Crystal record: RbNbS3 (Amm2)

RbNbS3 was derived from KNbO3 (Amm2) by replacing K by Rb, then replacing O by S.

ABINIT relaxed the cell in PBEsol, with PseudoDojo v0.4.1 norm-conserving pseudopotentials, a 45 Ha cutoff and 0.02 eV Gaussian smearing. That geometry also served for the hybrid HSEsol (VASP) and r2SCAN (Quantum ESPRESSO). A copy was also relaxed with the machine-learned potential SevenNet-l3i5.

Computing times, on virtual CPUs of a shared server
Method | k-points | One run
PBEsol (ABINIT) | 6×5×5 | 99 s on 12 CPUs
r2SCAN (Quantum ESPRESSO) | 6×5×5 | not given
HSEsol (VASP) | 3×3×3 | not given
SevenNet-l3i5 | n/a | under 1 s on 1 CPU
One run is the wall time to compute the 5-atom cell from scratch, at fixed geometry with those k-points, plus any analysis of its bands, orbitals and charges, which differs between methods.

The HSEsol k-mesh misses a band edge, which was reached by a step of 0.54 eV along the PBEsol bands. The formation energy's elemental references include the S8 molecule.

The crystal is orthorhombic (Amm2). Its primitive cell in POSCAR format:
RbNbS3
1.0
4.6864 0 0
0 -3.4779 -3.6116
0 3.4779 -3.6116
S Rb Nb
3 1 1
Direct
0 0.9721 0.4741
0 0.4741 0.9721
0.5 0.9406 0.9406
0.5 0.4765 0.4765
0 0.0286 0.0286

Nb has 6 S at 2.24 to 2.81 Å.

At 0 K, PBEsol in the program VASP finds no imaginary vibration at the zone centre, though SevenNet-l3i5 finds almost no stiffness against one strain.

Property | Method and value
Band gap (eV) | PBEsol gives 0.00, HSEsol gives 0.59, r2SCAN gives 0.24
Formation energy (eV/atom) | PBEsol gives −1.029, SevenNet-l3i5 gives −0.964
Volume per atom (Å³) | PBEsol gives 23.55, SevenNet-l3i5 gives 25.26
Highest TO phonon at Γ (cm⁻¹) | SevenNet-l3i5 gives 410

It has no band gap in PBEsol. RPBE in the program Quantum ESPRESSO has no result, as its relaxation didn't settle in 14 steps. PBE in the program VASP has no result, as it relaxes the crystal to another structure.